Relaxed structures from a DFT study of Na on Ga's site in GaP (F-43m)

They can include metastable forms and reference structures, such as a clean host or a free molecule. Learned potentials proposed many of the starting structures, and made any amorphous part.

A periodic cell (Ga63NaP64, charge +1, atomic moments summing to 0.6 μB), relaxed in r2SCAN:
128
Lattice="-10.904 0 10.904 0 10.904 10.904 -10.904 10.904 0" pbc="T T T"
Ga -8.203 8.195 0.008
Ga -5.561 5.508 0.055
Ga -5.4 2.722 2.687
Ga -10.895 8.175 2.721
Ga -5.473 8.177 2.716
Ga -13.58 10.889 2.701
P -4.069 4.084 4.073
P -6.817 6.798 4.091
P -9.535 9.533 4.078
P -12.244 12.27 4.058
Ga -10.664 5.631 5.263
Ga -8.077 2.708 5.44
Ga -5.422 5.455 5.437
Ga -8.178 8.175 5.434
Ga -5.572 10.844 5.376
Ga -16.328 10.898 5.447
Ga -10.901 10.9 5.424
Ga -13.61 13.62 5.428
Ga -8.203 13.621 5.422
Ga -13.629 8.185 5.471
P -6.761 4.084 6.814
P -4.072 6.818 6.806
P -12.256 9.542 6.808
P -6.841 9.505 6.826
P -14.972 12.259 6.804
P -9.549 12.256 6.802
P -12.265 14.986 6.801
P -9.514 6.804 6.87
Ga -10.503 2.751 8.166
Ga -8.077 5.462 8.193
Ga -16.345 8.155 8.193
Ga -10.933 8.176 8.189
Ga -5.399 8.208 8.17
Ga -19.019 10.86 8.212
Ga -13.626 10.893 8.179
Ga -8.202 10.889 8.168
Ga -16.326 13.609 8.19
Ga -10.905 13.624 8.166
Ga -5.535 13.623 8.168
Ga -13.619 16.351 8.166
Ga -8.202 16.365 8.172
Ga -10.9 19.075 8.176
Ga -13.724 5.445 8.283
P -6.75 6.848 9.545
P -14.987 9.528 9.543
P -9.546 9.52 9.543
P -4.027 9.58 9.538
P -6.847 12.245 9.545
P -12.262 12.258 9.536
P -14.977 14.99 9.537
P -9.548 14.987 9.536
P -12.271 17.714 9.533
P -9.399 4.138 9.615
P -12.271 6.792 9.55
P -17.695 12.265 9.556
Ga -13.71 2.884 10.863
Ga -10.887 5.454 10.91
Ga -13.64 8.165 10.911
Ga -8.158 8.177 10.899
Ga -16.358 10.88 10.912
Ga -10.912 10.889 10.902
Ga -5.436 10.913 10.88
Ga -13.632 13.612 10.901
Ga -8.2 13.62 10.903
Ga -16.336 16.343 10.909
Ga -10.903 16.36 10.894
Ga -13.612 19.068 10.931
Ga -19.03 13.592 11.008
P -20.472 12.247 12.2
P -4.026 12.264 12.207
P -12.246 4.084 12.254
P -15.012 6.811 12.272
P -9.519 6.816 12.262
P -17.736 9.539 12.27
P -12.269 9.525 12.269
P -6.789 9.545 12.251
P -14.992 12.253 12.27
P -9.55 12.25 12.271
P -17.674 15.003 12.288
P -12.263 14.983 12.255
P -6.843 14.965 12.288
P -14.993 17.7 12.267
P -9.54 17.699 12.274
P -12.279 20.365 12.298
Ga -13.623 5.452 13.611
Ga -10.891 8.172 13.624
Ga -19.145 10.938 13.561
Ga -13.645 10.881 13.626
Ga -8.159 10.898 13.616
Ga -21.738 13.601 13.587
Ga -16.353 13.608 13.646
Ga -10.935 13.603 13.617
Ga -19.07 16.348 13.629
Ga -13.632 16.325 13.617
Ga -8.176 16.35 13.632
Ga -16.345 19.079 13.622
P -12.268 6.818 14.978
P -15.016 9.526 14.985
P -9.523 9.54 14.983
P -17.769 12.249 14.951
P -12.277 12.245 15
P -6.758 12.252 14.951
P -9.521 14.92 14.996
P -20.456 15.003 14.978
P -14.982 14.979 15.015
P -17.713 17.721 14.988
P -12.288 17.685 15.014
P -14.975 20.437 14.981
Ga -10.91 5.449 16.339
Ga -13.63 8.181 16.339
Ga -10.894 10.891 16.343
Ga -13.727 13.515 16.351
Ga -16.369 16.347 16.356
Ga -19.077 19.079 16.356
P -15.182 12.212 17.635
P -12.262 9.547 17.707
P -9.416 12.199 17.665
P -17.76 14.995 17.7
P -20.458 17.714 17.695
P -14.98 17.688 17.719
P -17.68 20.415 17.707
P -12.543 14.508 18.19
Ga -13.729 10.934 18.917
P -12.64 12.923 19.771
P -17.758 17.736 20.444
P -20.404 20.384 20.388
P -15.177 15.058 20.485
Na -11.325 11.224 21.407

A periodic cell (Ga63NaP64, charge -2), relaxed in r2SCAN:
128
Lattice="-10.904 0 10.904 0 10.904 10.904 -10.904 10.904 0" pbc="T T T"
Na -10.887 10.885 0.017
P -4.088 4.091 4.088
P -6.817 6.821 4.086
P -9.544 9.545 4.074
P -12.269 12.27 4.075
Ga -8.188 8.192 5.442
Ga -10.906 10.907 5.433
Ga -13.622 13.626 5.445
Ga -5.453 5.457 5.45
Ga -16.356 10.902 5.453
P -6.816 4.091 6.816
P -9.537 6.818 6.814
P -4.088 6.819 6.815
P -12.266 9.543 6.812
P -6.816 9.539 6.816
P -14.992 12.273 6.815
P -9.542 12.267 6.81
P -12.271 14.996 6.817
Ga -8.185 5.449 8.186
Ga -10.907 8.176 8.175
Ga -5.443 8.191 8.187
Ga -13.633 10.903 8.175
Ga -8.175 10.91 8.175
Ga -16.362 13.626 8.185
Ga -10.901 13.634 8.174
Ga -13.621 16.37 8.187
P -9.539 4.08 9.541
P -12.265 6.811 9.543
P -6.813 6.817 9.538
P -14.996 9.543 9.542
P -9.539 9.54 9.54
P -4.075 9.544 9.544
P -17.731 12.27 9.539
P -12.268 12.27 9.539
P -6.81 12.267 9.544
P -14.99 14.996 9.537
P -9.542 14.997 9.542
P -12.265 17.738 9.543
Ga -10.903 5.436 10.905
Ga -13.632 8.176 10.901
Ga -8.175 8.176 10.907
Ga -16.374 10.907 10.902
Ga -10.904 10.906 10.904
Ga -5.434 10.906 10.907
Ga -19.077 13.639 10.944
Ga -13.633 13.634 10.907
Ga -8.175 13.635 10.901
Ga -16.355 16.356 10.909
Ga -10.904 16.376 10.904
Ga -13.637 19.079 10.948
P -12.268 4.08 12.269
P -14.994 6.818 12.27
P -9.541 6.812 12.267
P -17.733 9.545 12.264
P -12.268 9.54 12.269
P -6.812 9.543 12.267
P -14.998 12.267 12.266
P -9.539 12.269 12.268
P -4.075 12.27 12.269
P -17.7 15.012 12.264
P -12.266 14.997 12.266
P -6.817 14.996 12.271
P -15.014 17.699 12.265
P -9.544 17.738 12.264
P -20.344 12.377 12.367
P -12.374 20.348 12.372
Ga -13.622 5.45 13.622
Ga -16.365 8.192 13.62
Ga -10.901 8.176 13.633
Ga -13.632 10.909 13.633
Ga -8.174 10.904 13.634
Ga -19.081 10.95 13.631
Ga -21.768 13.638 13.634
Ga -16.362 13.633 13.634
Ga -10.906 13.634 13.633
Ga -5.445 13.626 13.622
Ga -19.079 16.351 13.633
Ga -13.632 16.361 13.634
Ga -8.189 16.37 13.619
Ga -16.353 19.08 13.633
Ga -10.949 19.081 13.635
Ga -13.64 21.769 13.639
P -12.27 6.817 14.995
P -14.992 9.54 14.993
P -9.54 9.543 14.996
P -17.7 12.262 15.012
P -12.264 12.267 14.998
P -6.814 12.273 14.994
P -20.449 15.012 15.011
P -14.991 14.991 14.994
P -9.537 14.996 14.991
P -17.719 17.717 14.993
P -12.263 17.699 15.015
P -15.014 20.447 15.016
Ga -19.078 13.633 16.35
Ga -13.62 8.191 16.365
Ga -16.354 10.911 16.358
Ga -10.901 10.907 16.375
Ga -13.631 13.632 16.364
Ga -8.186 13.626 16.363
Ga -21.803 16.356 16.357
Ga -16.355 16.354 16.357
Ga -10.907 16.356 16.357
Ga -19.079 19.08 16.36
Ga -13.632 19.079 16.353
P -12.264 9.545 17.733
P -15.008 12.262 17.704
P -9.539 12.27 17.733
P -17.718 14.991 17.721
P -12.26 15.01 17.704
P -20.447 17.699 17.699
P -14.991 17.716 17.721
P -17.697 20.448 17.699
Ga -13.627 10.95 19.085
Ga -16.348 13.632 19.081
Ga -10.945 13.633 19.084
Ga -13.631 16.35 19.081
Ga -19.078 16.361 19.08
Ga -21.764 19.08 19.075
Ga -16.358 19.079 19.08
Ga -19.073 21.77 19.073
P -20.34 20.348 20.338
P -12.351 12.358 20.361
P -17.697 17.699 20.449
P -15.009 15.01 20.451
Ga -13.629 13.634 21.766
Ga -16.355 16.356 21.804
Ga -19.076 19.08 21.763

A periodic cell (Ga26NaP27, charge +2), relaxed in r2SCAN:
54
Lattice="-8.178 0 8.178 0 8.178 8.178 -8.178 8.178 0" pbc="T T T"
Ga -5.29 5.313 0.073
Ga -2.691 2.732 0.444
Ga -8.088 5.5 2.602
Ga -10.832 8.181 2.763
Ga -5.468 2.712 2.875
Ga -2.678 5.505 2.858
P -6.78 6.808 4.036
P -9.494 9.542 4.105
P -4.059 4.089 4.153
Ga -10.782 5.464 5.345
Ga -8.241 2.91 5.399
Ga -5.445 5.484 5.449
Ga -8.127 8.164 5.422
Ga -13.56 8.167 5.493
Ga -10.857 10.912 5.474
P -6.825 4.121 6.814
P -9.497 6.802 6.782
P -4.094 6.851 6.812
P -12.227 9.528 6.839
P -6.764 9.538 6.773
P -9.49 12.258 6.823
Ga -2.681 5.499 8.131
Ga -5.488 2.713 8.151
Ga -8.157 5.493 8.187
Ga -10.848 8.158 8.154
Ga -5.448 8.206 8.183
Ga -8.125 10.887 8.152
P -15.126 9.444 9.352
P -12.159 6.748 9.526
P -9.493 9.52 9.513
P -6.734 12.182 9.546
P -12.279 12.275 9.472
P -9.548 14.995 9.548
P -6.808 6.849 9.56
P -9.454 4.17 9.676
P -4.144 9.49 9.686
Ga -13.729 8.144 10.682
Ga -10.894 10.917 10.789
Ga -5.419 5.477 10.856
Ga -8.165 8.21 10.94
Ga -16.243 10.832 10.857
P -12.354 9.497 12.011
P -9.501 12.325 12.076
P -14.943 12.239 12.198
P -12.243 14.96 12.261
P -9.494 6.888 12.391
P -6.864 9.523 12.406
Ga -11.096 8.263 13.516
Ga -13.615 10.826 13.481
Ga -16.264 13.581 13.611
P -10.267 10.25 14.648
P -11.875 11.89 14.735
P -14.689 14.689 14.908
Na -8.509 8.288 15.551

A periodic cell (Ga26NaP27, net moment 2 μB), relaxed in HSE06:
54
Lattice="-8.178 0 8.178 0 8.178 8.178 -8.178 8.178 0" pbc="T T T"
Ga -5.452 2.756 2.724
Ga -2.768 0.071 2.757
Ga -8.152 5.426 2.797
P -4.093 4.121 4.088
P -6.807 6.853 4.09
P -9.536 9.569 4.093
Ga -5.42 0.071 5.41
Ga -2.731 2.756 5.446
Ga -8.206 2.705 5.502
Ga -10.899 5.454 5.457
Ga -5.462 5.479 5.455
Ga -8.184 8.197 5.456
P -6.821 4.105 6.806
P -9.544 6.827 6.813
P -4.094 6.857 6.794
P -12.262 9.572 6.819
P -6.807 9.565 6.805
P -9.539 12.288 6.817
Ga -2.794 5.44 8.136
Ga -10.854 2.707 8.154
Ga -5.488 2.73 8.178
Ga -13.56 5.426 8.206
Ga -8.177 5.464 8.175
Ga -10.902 8.198 8.172
Ga -5.457 8.195 8.179
Ga -8.18 10.913 8.175
Na -8.134 15.978 8.223
P -9.546 4.109 9.535
P -6.817 6.83 9.542
P -12.265 6.852 9.55
P -9.55 9.566 9.548
P -4.097 9.574 9.528
P -12.289 12.255 9.537
P -6.823 12.289 9.534
P -14.971 9.595 9.564
P -9.791 14.764 9.789
Ga -8.177 2.73 10.868
Ga -10.901 5.476 10.895
Ga -5.461 5.461 10.894
Ga -13.641 8.248 10.893
Ga -8.177 8.198 10.901
Ga -10.916 10.92 10.921
P -14.998 12.256 12.243
P -9.559 6.854 12.26
P -12.261 9.54 12.275
P -6.825 9.576 12.259
P -9.533 12.245 12.3
P -12.267 14.998 12.267
Ga -8.218 5.438 13.561
Ga -13.616 10.921 13.617
Ga -10.869 8.261 13.662
P -14.745 14.764 14.742
P -9.511 9.539 15.025
P -12.235 12.245 15

A periodic cell (Ga26NaP27, charge -1, net moment 1 μB), relaxed in HSE06:
54
Lattice="-8.178 0 8.178 0 8.178 8.178 -8.178 8.178 0" pbc="T T T"
Ga -5.459 2.77 2.719
Ga -2.753 0.08 2.75
Ga -8.189 5.44 2.794
P -4.09 4.129 4.089
P -6.803 6.849 4.079
P -9.53 9.584 4.094
Ga -5.427 0.075 5.427
Ga -8.18 8.196 5.446
Ga -2.72 2.771 5.457
Ga -10.897 5.453 5.458
Ga -5.468 5.481 5.463
P -6.815 4.088 6.815
P -9.538 6.832 6.818
P -4.083 6.848 6.8
P -12.26 9.585 6.824
P -6.813 9.565 6.812
P -9.533 12.318 6.821
Ga -13.562 5.441 8.164
Ga -2.796 5.442 8.185
Ga -8.177 5.451 8.177
Ga -10.911 8.196 8.176
Ga -5.448 8.195 8.178
Ga -13.685 10.88 8.223
Ga -8.178 10.934 8.177
Na -8.171 15.937 8.199
P -9.54 4.09 9.54
P -6.817 6.831 9.54
P -15.028 9.527 9.506
P -9.542 9.565 9.542
P -4.096 9.584 9.53
P -12.302 12.238 9.533
P -6.821 12.318 9.533
P -12.275 6.847 9.553
P -9.786 14.801 9.783
Ga -16.309 10.882 10.848
Ga -10.891 5.481 10.889
Ga -5.457 5.454 10.898
Ga -8.177 8.196 10.909
Ga -13.661 8.275 10.871
Ga -10.918 10.919 10.922
P -15 12.24 12.23
P -9.553 6.847 12.274
P -12.264 9.532 12.27
P -6.823 9.583 12.261
P -9.53 12.236 12.308
P -12.265 15.005 12.267
Ga -8.164 5.445 13.563
Ga -13.613 10.921 13.614
Ga -10.867 8.273 13.665
Ga -8.224 10.873 13.69
P -14.76 14.812 14.761
P -9.496 9.513 15.038
P -12.225 12.236 15.003
Ga -10.843 10.875 16.309

A periodic cell (Ga26NaP27, charge -2), relaxed in HSE06:
54
Lattice="-8.178 0 8.178 0 8.178 8.178 -8.178 8.178 0" pbc="T T T"
P -4.088 4.098 4.086
P -6.819 6.821 4.074
P -9.545 9.549 4.074
Ga -8.183 8.185 5.438
Ga -5.459 5.473 5.455
Ga -10.897 10.909 5.458
P -6.81 4.087 6.81
P -9.543 6.81 6.811
P -4.076 6.818 6.817
P -12.279 9.549 6.811
P -6.811 9.545 6.811
P -9.54 12.287 6.816
Ga -8.179 5.441 8.18
Ga -10.916 8.183 8.173
Ga -5.438 8.184 8.182
Ga -13.642 10.901 8.216
Ga -8.179 10.918 8.177
Ga -10.907 13.634 8.221
Na -8.168 16.297 8.193
P -9.548 4.084 9.547
P -12.282 6.821 9.537
P -6.809 6.81 9.545
P -9.544 9.544 9.546
P -4.076 9.55 9.546
P -12.272 12.257 9.526
P -6.817 12.288 9.538
P -14.929 9.622 9.604
P -9.641 14.909 9.637
Ga -10.898 5.475 10.897
Ga -13.643 8.231 10.89
Ga -8.174 8.182 10.916
Ga -16.316 10.902 10.891
Ga -10.916 10.913 10.92
Ga -5.462 10.909 10.895
Ga -13.621 13.614 10.913
Ga -8.223 13.636 10.904
Ga -10.909 16.322 10.907
P -9.538 6.821 12.282
P -12.263 9.52 12.27
P -6.811 9.548 12.28
P -15.008 12.258 12.264
P -9.521 12.256 12.277
P -12.267 15.002 12.269
Ga -10.887 8.23 13.649
Ga -13.614 10.912 13.616
Ga -8.218 10.895 13.648
Ga -16.313 13.637 13.629
Ga -10.912 13.613 13.621
Ga -13.628 16.322 13.627
P -9.593 9.607 14.941
P -14.899 14.912 14.897
P -12.258 12.256 15.01
Ga -10.888 10.895 16.314
Ga -13.629 13.636 16.309

A periodic cell (Ga26NaP27, charge -1, net moment 1 μB), relaxed in HSE06:
54
Lattice="-8.178 0 8.178 0 8.178 8.178 -8.178 8.178 0" pbc="T T T"
Ga -2.741 0.029 2.739
Ga -5.462 2.757 2.726
Ga -8.22 5.464 2.767
P -4.096 4.117 4.096
P -6.821 6.84 4.084
P -9.549 9.569 4.093
Ga -5.426 0.087 5.426
Ga -8.188 8.195 5.448
Ga -2.726 2.759 5.461
Ga -10.906 5.452 5.463
Ga -5.468 5.487 5.464
P -6.817 4.1 6.817
P -9.545 6.826 6.822
P -4.086 6.838 6.819
P -12.269 9.584 6.838
P -6.819 9.557 6.819
P -9.549 12.304 6.833
Na -8.073 16.04 8.096
Ga -13.565 5.419 8.203
Ga -8.184 5.452 8.185
Ga -2.769 5.464 8.218
Ga -10.909 8.195 8.18
Ga -5.449 8.195 8.186
Ga -13.677 10.907 8.233
Ga -8.182 10.928 8.181
P -6.82 6.827 9.546
P -14.998 9.555 9.538
P -4.095 9.568 9.549
P -12.295 12.259 9.541
P -6.833 12.302 9.55
P -9.551 4.094 9.551
P -12.275 6.848 9.556
P -9.55 9.566 9.552
P -9.682 14.894 9.68
Ga -10.903 5.478 10.903
Ga -5.462 5.454 10.907
Ga -8.181 8.195 10.909
Ga -13.663 8.261 10.892
Ga -16.33 10.879 10.863
Ga -10.923 10.929 10.926
P -15.007 12.239 12.239
P -9.555 6.848 12.277
P -12.269 9.54 12.275
P -6.838 9.582 12.269
P -9.536 12.259 12.299
P -12.276 15.003 12.279
Ga -8.201 5.422 13.566
Ga -13.623 10.916 13.625
Ga -10.889 8.26 13.667
Ga -8.235 10.9 13.681
P -14.716 14.744 14.719
P -9.529 9.543 15.007
P -12.234 12.237 15.011
Ga -10.859 10.873 16.33

A periodic cell (Ga26NaP27, charge +2), relaxed in HSE06:
54
Lattice="-8.178 0 8.178 0 8.178 8.178 -8.178 8.178 0" pbc="T T T"
Ga -5.461 5.488 0.154
Ga -5.661 8.034 2.477
Ga -5.236 2.686 2.706
Ga -8.081 5.335 2.824
Ga -10.836 8.088 2.765
Ga -0.226 3.054 3.039
P -3.95 4.082 4.1
P -6.778 6.723 4.145
P -9.447 9.483 4.099
Ga -7.783 2.726 5.415
Ga -10.978 5.464 5.537
Ga -5.281 5.466 5.471
Ga -8.098 8.134 5.494
Ga -13.466 8.203 5.52
Ga -5.55 10.914 5.456
Ga -10.736 10.963 5.474
P -6.657 4.12 6.847
P -9.495 6.774 6.81
P -3.967 6.879 6.847
P -12.063 9.567 6.793
P -6.804 9.533 6.865
P -9.474 12.335 6.922
Na -1.208 8.158 7.741
Ga -10.945 2.903 8.092
Ga -13.671 10.649 8.109
Ga -8.078 5.483 8.161
Ga -10.811 8.152 8.191
Ga -5.387 8.201 8.184
Ga -8.15 10.902 8.236
Ga -10.992 13.502 8.295
P -15.124 8.839 8.783
P -9.48 4.128 9.49
P -6.769 6.854 9.545
P -3.892 9.502 9.473
P -12.469 12.135 9.536
P -12.157 6.794 9.578
P -9.529 9.555 9.582
P -6.748 12.175 9.641
P -9.625 14.649 9.803
Ga -11.071 10.807 10.848
Ga -5.482 5.463 10.925
Ga -8.126 8.222 10.91
Ga -10.803 5.488 10.952
P -12.62 9.517 12.056
P -6.612 9.484 12.22
P -9.496 6.919 12.319
P -12.267 14.97 12.291
P -15.04 12.484 12.455
P -9.831 11.857 12.612
Ga -11.117 8.28 13.348
Ga -8.185 5.743 13.911
P -9.952 10.251 14.21
P -12.439 12.352 15.02
P -14.799 15.36 15.361

A periodic cell (Ga26NaP27), relaxed in HSE06:
54
Lattice="-8.178 0 8.178 0 8.178 8.178 -8.178 8.178 0" pbc="T T T"
Ga -5.475 2.836 2.703
Ga -2.783 0.203 2.778
Ga -8.207 5.454 2.84
P -4.089 4.149 4.09
P -6.813 6.861 4.097
P -9.527 9.618 4.132
Ga -5.395 0.2 5.397
Ga -2.701 2.838 5.476
Ga -10.871 5.43 5.485
Ga -5.469 5.487 5.466
Ga -8.183 8.204 5.463
P -6.814 4.086 6.814
P -9.533 6.83 6.824
P -4.1 6.861 6.811
P -12.222 9.619 6.831
P -6.823 9.583 6.82
P -9.51 12.386 6.846
Ga -8.178 5.443 8.177
Ga -13.518 5.455 8.152
Ga -2.839 5.458 8.206
Ga -10.891 8.204 8.175
Ga -5.467 8.204 8.18
Ga -13.719 10.85 8.219
Ga -8.179 10.96 8.177
Na -8.172 15.666 8.188
P -9.54 4.088 9.542
P -6.823 6.829 9.533
P -12.257 6.861 9.544
P -15.078 9.435 9.457
P -9.534 9.583 9.535
P -4.136 9.619 9.523
P -12.327 12.204 9.534
P -6.845 12.382 9.512
P -9.925 14.789 9.927
Ga -16.313 10.85 10.815
Ga -5.483 5.432 10.871
Ga -10.888 5.487 10.888
Ga -8.174 8.204 10.89
Ga -13.666 8.27 10.867
Ga -10.919 10.913 10.923
P -6.828 9.616 12.222
P -14.999 12.205 12.205
P -9.543 6.86 12.257
P -12.264 9.53 12.27
P -9.531 12.204 12.331
P -12.265 14.936 12.266
Ga -8.146 5.459 13.517
Ga -13.612 10.914 13.614
Ga -10.864 8.269 13.67
Ga -8.22 10.844 13.722
P -14.61 14.792 14.613
P -12.204 12.205 15.003
P -9.451 9.429 15.084
Ga -10.812 10.847 16.314

A periodic cell (Ga26NaP27, charge +1, net moment 1 μB), relaxed in DD-RSH-CAM:
54
Lattice="-8.178 0 8.178 0 8.178 8.178 -8.178 8.178 0" pbc="T T T"
Ga -5.567 5.502 0.09
Ga -5.654 8.163 2.6
Ga -5.265 2.692 2.688
Ga -8.039 5.373 2.82
Ga -10.831 8.139 2.786
P -4.008 4.091 4.101
P -9.492 9.54 4.103
P -6.786 6.763 4.189
Ga -5.537 10.91 5.439
Ga -7.711 2.737 5.473
Ga -5.278 5.507 5.496
Ga -0.025 5.465 5.469
Ga -13.575 8.17 5.518
Ga -8.185 8.156 5.484
Ga -10.858 10.889 5.475
Ga -10.988 5.45 5.554
P -9.546 6.793 6.837
P -6.813 9.516 6.841
P -9.521 12.258 6.849
P -6.636 4.178 6.898
P -3.919 6.899 6.861
P -12.238 9.557 6.853
Na -0.759 8.325 7.855
Ga -10.929 2.922 8.111
Ga -8.144 5.478 8.187
Ga -10.914 8.155 8.198
Ga -5.389 8.2 8.176
Ga -8.186 10.871 8.198
Ga -13.649 10.816 8.288
Ga -10.883 13.566 8.256
P -15.172 9.435 9.365
P -9.504 4.115 9.538
P -6.767 6.842 9.535
P -3.905 9.509 9.467
P -12.303 6.821 9.565
P -9.559 9.531 9.563
P -12.304 12.241 9.572
P -6.794 12.159 9.611
P -9.569 14.725 9.793
Ga -16.315 10.85 10.838
Ga -10.884 5.477 10.889
Ga -8.152 8.191 10.886
Ga -11.014 10.815 10.9
Ga -13.648 13.627 10.924
P -9.518 6.845 12.25
P -12.491 9.5 12.163
P -6.647 9.483 12.191
P -15.05 12.276 12.244
P -12.265 14.968 12.289
P -9.761 11.859 12.668
Ga -10.987 8.256 13.42
P -9.879 10.248 14.265
P -12.449 12.332 15.032
P -14.998 14.996 14.979

A periodic cell (Ga26NaP27, net moment 2 μB), relaxed in DD-RSH-CAM:
54
Lattice="-8.178 0 8.178 0 8.178 8.178 -8.178 8.178 0" pbc="T T T"
Ga -5.453 2.757 2.723
Ga -2.766 0.075 2.754
Ga -8.151 5.427 2.797
P -4.093 4.121 4.088
P -6.806 6.856 4.088
P -9.534 9.571 4.094
Ga -5.423 0.076 5.412
Ga -2.73 2.757 5.447
Ga -8.206 2.7 5.507
Ga -10.899 5.454 5.457
Ga -5.461 5.481 5.454
Ga -8.183 8.197 5.456
P -6.821 4.107 6.804
P -9.544 6.827 6.813
P -4.093 6.86 6.792
P -12.261 9.573 6.82
P -6.807 9.565 6.805
P -9.538 12.29 6.818
Ga -2.794 5.442 8.134
Ga -10.848 2.702 8.153
Ga -5.493 2.727 8.176
Ga -13.56 5.427 8.207
Ga -8.178 5.464 8.175
Ga -10.901 8.198 8.173
Ga -5.456 8.195 8.179
Ga -8.18 10.913 8.175
Na -8.131 15.962 8.225
P -9.548 4.11 9.535
P -6.817 6.831 9.541
P -9.55 9.566 9.548
P -4.098 9.577 9.526
P -12.291 12.253 9.535
P -6.824 12.291 9.533
P -12.266 6.855 9.551
P -14.984 9.584 9.551
P -9.788 14.767 9.785
Ga -8.179 2.727 10.863
Ga -10.903 5.478 10.896
Ga -5.46 5.461 10.895
Ga -13.644 8.25 10.889
Ga -8.177 8.198 10.901
Ga -10.916 10.92 10.92
P -15 12.254 12.241
P -9.561 6.857 12.261
P -12.26 9.539 12.275
P -6.827 9.579 12.258
P -9.532 12.243 12.303
P -12.267 15.002 12.267
Ga -8.219 5.439 13.561
Ga -13.616 10.922 13.617
Ga -10.864 8.265 13.667
P -14.749 14.767 14.746
P -9.494 9.523 15.042
P -12.232 12.243 15.002

A periodic cell (Ga26NaP27, charge -1, net moment 1 μB), relaxed in DD-RSH-CAM:
54
Lattice="-8.178 0 8.178 0 8.178 8.178 -8.178 8.178 0" pbc="T T T"
Ga -5.46 2.77 2.718
Ga -2.754 0.084 2.752
Ga -8.189 5.436 2.794
P -4.089 4.124 4.088
P -6.812 6.849 4.083
P -9.531 9.587 4.094
Ga -5.426 0.079 5.426
Ga -8.184 8.199 5.449
Ga -2.719 2.771 5.459
Ga -10.897 5.456 5.457
Ga -5.462 5.484 5.457
P -6.811 4.096 6.811
P -9.537 6.83 6.818
P -4.087 6.848 6.809
P -12.26 9.586 6.824
P -6.816 9.567 6.815
P -9.533 12.318 6.821
Ga -13.563 5.438 8.165
Ga -8.178 5.449 8.178
Ga -2.796 5.438 8.185
Ga -10.906 8.198 8.173
Ga -5.451 8.198 8.181
Ga -13.688 10.879 8.22
Ga -8.179 10.935 8.177
Na -8.172 15.926 8.199
P -9.545 4.096 9.545
P -12.271 6.849 9.544
P -6.817 6.829 9.537
P -15.034 9.512 9.499
P -9.54 9.566 9.541
P -4.097 9.587 9.53
P -12.309 12.238 9.535
P -6.822 12.317 9.532
P -9.784 14.804 9.782
Ga -16.31 10.88 10.845
Ga -10.896 5.486 10.895
Ga -5.456 5.459 10.898
Ga -8.173 8.197 10.905
Ga -13.659 8.267 10.873
Ga -10.914 10.923 10.918
P -14.997 12.24 12.225
P -9.544 6.848 12.271
P -12.263 9.54 12.269
P -6.824 9.585 12.26
P -9.531 12.236 12.313
P -12.265 15.006 12.268
Ga -8.164 5.441 13.562
Ga -13.616 10.923 13.618
Ga -10.87 8.265 13.663
Ga -8.222 10.871 13.694
P -14.762 14.815 14.762
P -9.49 9.498 15.045
P -12.221 12.237 15.001
Ga -10.84 10.873 16.31

A periodic cell (Ga26NaP27, charge -2), relaxed in DD-RSH-CAM:
54
Lattice="-8.178 0 8.178 0 8.178 8.178 -8.178 8.178 0" pbc="T T T"
P -4.088 4.099 4.086
P -6.819 6.822 4.072
P -9.546 9.55 4.074
Ga -8.183 8.184 5.438
Ga -5.459 5.473 5.454
Ga -10.897 10.909 5.458
P -6.809 4.087 6.809
P -9.543 6.81 6.811
P -4.075 6.819 6.817
P -12.279 9.549 6.81
P -6.81 9.546 6.811
P -9.54 12.289 6.816
Ga -8.179 5.44 8.18
Ga -10.916 8.183 8.173
Ga -5.438 8.183 8.182
Ga -13.645 10.898 8.214
Ga -8.179 10.918 8.177
Ga -10.905 13.636 8.22
Na -8.168 16.296 8.194
P -9.548 4.084 9.548
P -12.283 6.822 9.537
P -6.809 6.81 9.545
P -9.545 9.545 9.546
P -4.076 9.551 9.547
P -12.272 12.256 9.523
P -6.817 12.29 9.537
P -14.938 9.613 9.595
P -9.632 14.918 9.628
Ga -10.899 5.476 10.897
Ga -13.646 8.231 10.887
Ga -8.173 8.181 10.917
Ga -16.318 10.898 10.888
Ga -10.917 10.913 10.921
Ga -5.462 10.909 10.895
Ga -13.62 13.613 10.914
Ga -8.223 13.638 10.902
Ga -10.906 16.323 10.904
P -9.539 6.821 12.283
P -12.262 9.517 12.27
P -6.81 9.549 12.28
P -15.011 12.258 12.263
P -9.518 12.255 12.277
P -12.267 15.004 12.269
Ga -13.613 10.912 13.616
Ga -16.313 13.639 13.631
Ga -10.912 13.611 13.621
Ga -13.63 16.323 13.629
Ga -10.883 8.23 13.652
Ga -8.216 10.891 13.651
P -14.908 14.921 14.905
P -9.583 9.598 14.95
P -12.258 12.255 15.013
Ga -10.884 10.891 16.316
Ga -13.631 13.638 16.309

A periodic cell (Ga26NaP27, charge -1, net moment 1 μB), relaxed in DD-RSH-CAM:
54
Lattice="-8.178 0 8.178 0 8.178 8.178 -8.178 8.178 0" pbc="T T T"
Ga -2.74 0.037 2.738
Ga -5.464 2.759 2.726
Ga -8.218 5.465 2.767
P -4.096 4.118 4.096
P -6.819 6.843 4.083
P -9.547 9.572 4.094
Ga -5.427 0.092 5.427
Ga -8.188 8.195 5.448
Ga -2.725 2.76 5.463
Ga -10.908 5.452 5.463
Ga -5.468 5.487 5.463
P -6.817 4.099 6.816
P -9.545 6.826 6.822
P -4.085 6.841 6.816
P -12.268 9.587 6.841
P -6.819 9.558 6.819
P -9.548 12.307 6.834
Na -8.071 16.022 8.094
Ga -13.565 5.421 8.204
Ga -8.184 5.45 8.185
Ga -2.769 5.466 8.216
Ga -10.91 8.195 8.181
Ga -5.449 8.194 8.185
Ga -13.682 10.903 8.235
Ga -8.182 10.927 8.181
P -6.82 6.827 9.546
P -15.014 9.54 9.521
P -4.096 9.572 9.547
P -12.296 12.26 9.539
P -6.834 12.305 9.549
P -9.552 4.094 9.552
P -12.276 6.851 9.558
P -9.551 9.567 9.552
P -9.679 14.9 9.677
Ga -10.904 5.48 10.904
Ga -5.462 5.454 10.909
Ga -8.181 8.194 10.909
Ga -13.668 8.265 10.886
Ga -16.329 10.874 10.857
Ga -10.924 10.929 10.928
P -15.011 12.238 12.237
P -9.558 6.851 12.278
P -12.27 9.537 12.275
P -6.84 9.585 12.269
P -9.534 12.258 12.3
P -12.275 15.008 12.278
Ga -8.202 5.424 13.566
Ga -13.622 10.917 13.625
Ga -10.884 8.264 13.672
Ga -8.236 10.896 13.687
P -14.717 14.747 14.72
P -9.512 9.527 15.023
P -12.232 12.235 15.014
Ga -10.852 10.868 16.329
